Trigonal Pt2HgSn4 from first principles

Pt2HgSn4 was derived from Pt2AuSn4 (R-3m) by replacing Au by Hg.

Method
VASP relaxed the cell in r2SCAN, with PBE PAW potentials (Sn_d, Pt, Hg), a 450 eV cutoff, Gaussian smearing of 0.1 eV. A copy was also relaxed with PBEsol (VASP) and the machine-learned potential PET-OMAD-S.

Computing times, on virtual CPUs of a shared Intel Xeon server
Method | k-points | One run
r2SCAN (VASP) | 10×10×10 | 3.6 min on 8 CPUs
PBEsol (VASP) | 10×10×10 | 2.9 min on 2 CPUs
r2SCAN+rVV10 (VASP) | 10×10×10 | 8.7 min on 2 CPUs
OFR2 (VASP) | 10×10×10 | 2.5 min on 6 CPUs
HSE06 (VASP) | 8×8×8 | 53 min on 16 CPUs
PET-OMAD-S | n/a | under 1 s on 1 CPU
One run is the wall time to compute the 7-atom cell from scratch, at fixed geometry with those k-points, plus any analysis of its bands, orbitals and charges, which differs between methods. HSE06 (VASP) takes its exact exchange from every second k-point along each axis.

The density of states is a broadened average over interpolated bands, and can be 20% or more from the value at the Fermi level itself.

Structure
{"space_group": "R-3m (No. 166, hexagonal axes)", "abc_angstrom": [4.518, 4.518, 27.811], "angles": [90, 90, 120], "sites": [["Sn", "6c", 0, 0, 0.2011], ["Sn", "6c", 0, 0, 0.3939], ["Pt", "6c", 0, 0, 0.1024], ["Hg", "3a", 0, 0, 0]]}

Properties
Property | Method and value
Formation energy (eV/atom) | r2SCAN gives −0.345, PBEsol gives −0.396, PET-OMAD-S gives −0.387
Volume per atom (Å³) | r2SCAN gives 23.41, PBEsol gives 22.92, PET-OMAD-S gives 22.76
Bulk modulus (GPa) | PET-OMAD-S gives 83
Density of states at E_F (states/eV per atom) | r2SCAN gives 0.33, PBEsol gives 0.34

It has no band gap in r2SCAN, and the states at the Fermi level are mainly Sn p and Pt d. It has none in HSE06 either.

Stability
At 0 K, PET-OMAD-S finds no imaginary vibration in a supercell of 28 atoms.